Relaxed structures: ZrN

In ZrN, one Zr atom in 16 was replaced by Y, In or Sb. All runs used one cell of 32 atoms, in which the atoms and the lattice relaxed.

ZrN (Fm-3m), relaxed in r2SCAN+D3(BJ)-ATM:
{"group": "Fm-3m", "cell": {"a": 4.577}, "sites": [["N", "4b", 0, 0, 0.5], ["Zr", "4a", 0, 0, 0]]}

Y substituting for Zr in ZrN (Fm-3m), 1 in 16, relaxed in r2SCAN:
{"group": "Im-3m", "cell": {"a": 9.205}, "sites": [["N", "8c", 0.25, 0.25, 0.25], ["N", "12d", 0, 0.25, 0.5], ["N", "12e", 0, 0, 0.255], ["Y", "2a", 0, 0, 0], ["Zr", "6b", 0, 0, 0.5], ["Zr", "24h", 0, 0.2513, 0.2513]]}

Y substituting for Zr in ZrN (Fm-3m), 1 in 16, relaxed in PBEsol:
{"group": "Im-3m", "cell": {"a": 9.136}, "sites": [["N", "8c", 0.25, 0.25, 0.25], ["N", "12d", 0, 0.25, 0.5], ["N", "12e", 0, 0, 0.255], ["Y", "2a", 0, 0, 0], ["Zr", "6b", 0, 0, 0.5], ["Zr", "24h", 0, 0.2511, 0.2511]]}

Y substituting for Zr in ZrN (Fm-3m), 1 in 16, relaxed in r2SCAN+D3(BJ)-ATM:
{"group": "Im-3m", "cell": {"a": 9.185}, "sites": [["N", "8c", 0.25, 0.25, 0.25], ["N", "12d", 0, 0.25, 0.5], ["N", "12e", 0, 0, 0.2549], ["Y", "2a", 0, 0, 0], ["Zr", "6b", 0, 0, 0.5], ["Zr", "24h", 0, 0.2512, 0.2512]]}

Y substituting for Zr in ZrN (Fm-3m), 1 in 16, relaxed in HSE06:
{"group": "Im-3m", "cell": {"a": 9.157}, "sites": [["N", "8c", 0.25, 0.25, 0.25], ["N", "12d", 0, 0.25, 0.5], ["N", "12e", 0, 0, 0.255], ["Y", "2a", 0, 0, 0], ["Zr", "6b", 0, 0, 0.5], ["Zr", "24h", 0, 0.2514, 0.2514]]}

In substituting for Zr in ZrN (Fm-3m), 1 in 16, relaxed in r2SCAN:
{"group": "Im-3m", "cell": {"a": 9.187}, "sites": [["In", "2a", 0, 0, 0], ["N", "8c", 0.25, 0.25, 0.25], ["N", "12d", 0, 0.25, 0.5], ["N", "12e", 0, 0, 0.2497], ["Zr", "6b", 0, 0, 0.5], ["Zr", "24h", 0, 0.253, 0.253]]}

In substituting for Zr in ZrN (Fm-3m), 1 in 16, relaxed in PBEsol:
{"group": "Im-3m", "cell": {"a": 9.121}, "sites": [["In", "2a", 0, 0, 0], ["N", "8c", 0.25, 0.25, 0.25], ["N", "12d", 0, 0.25, 0.5], ["N", "12e", 0, 0, 0.2504], ["Zr", "6b", 0, 0, 0.5], ["Zr", "24h", 0, 0.2528, 0.2528]]}

In substituting for Zr in ZrN (Fm-3m), 1 in 16, relaxed in r2SCAN+D3(BJ)-ATM:
{"group": "Im-3m", "cell": {"a": 9.166}, "sites": [["In", "2a", 0, 0, 0], ["N", "8c", 0.25, 0.25, 0.25], ["N", "12d", 0, 0.25, 0.5], ["N", "12e", 0, 0, 0.2496], ["Zr", "6b", 0, 0, 0.5], ["Zr", "24h", 0, 0.253, 0.253]]}

In substituting for Zr in ZrN (Fm-3m), 1 in 16, relaxed in HSE06:
{"group": "Im-3m", "cell": {"a": 9.139}, "sites": [["In", "2a", 0, 0, 0], ["N", "8c", 0.25, 0.25, 0.25], ["N", "12d", 0, 0.25, 0.5], ["N", "12e", 0, 0, 0.25], ["Zr", "6b", 0, 0, 0.5], ["Zr", "24h", 0, 0.2533, 0.2533]]}

Sb substituting for Zr in ZrN (Fm-3m), 1 in 16, relaxed in r2SCAN:
{"group": "Im-3m", "cell": {"a": 9.215}, "sites": [["N", "8c", 0.25, 0.25, 0.25], ["N", "12d", 0, 0.25, 0.5], ["N", "12e", 0, 0, 0.2517], ["Sb", "2a", 0, 0, 0], ["Zr", "6b", 0, 0, 0.5], ["Zr", "24h", 0, 0.2537, 0.2537]]}

Sb substituting for Zr in ZrN (Fm-3m), 1 in 16, relaxed in PBEsol:
{"group": "Im-3m", "cell": {"a": 9.147}, "sites": [["N", "8c", 0.25, 0.25, 0.25], ["N", "12d", 0, 0.25, 0.5], ["N", "12e", 0, 0, 0.252], ["Sb", "2a", 0, 0, 0], ["Zr", "6b", 0, 0, 0.5], ["Zr", "24h", 0, 0.2534, 0.2534]]}

Sb substituting for Zr in ZrN (Fm-3m), 1 in 16, relaxed in r2SCAN+D3(BJ)-ATM:
{"group": "Im-3m", "cell": {"a": 9.194}, "sites": [["N", "8c", 0.25, 0.25, 0.25], ["N", "12d", 0, 0.25, 0.5], ["N", "12e", 0, 0, 0.2514], ["Sb", "2a", 0, 0, 0], ["Zr", "6b", 0, 0, 0.5], ["Zr", "24h", 0, 0.2537, 0.2537]]}

Sb substituting for Zr in ZrN (Fm-3m), 1 in 16, relaxed in HISS:
{"group": "Im-3m", "cell": {"a": 9.151}, "sites": [["N", "8c", 0.25, 0.25, 0.25], ["N", "12d", 0, 0.25, 0.5], ["N", "12e", 0, 0, 0.251], ["Sb", "2a", 0, 0, 0], ["Zr", "6b", 0, 0, 0.5], ["Zr", "24h", 0, 0.2538, 0.2538]]}

Sb substituting for Zr in ZrN (Fm-3m), 1 in 16, relaxed in HSE06:
{"group": "Im-3m", "cell": {"a": 9.167}, "sites": [["N", "8c", 0.25, 0.25, 0.25], ["N", "12d", 0, 0.25, 0.5], ["N", "12e", 0, 0, 0.2514], ["Sb", "2a", 0, 0, 0], ["Zr", "6b", 0, 0, 0.5], ["Zr", "24h", 0, 0.2538, 0.2538]]}
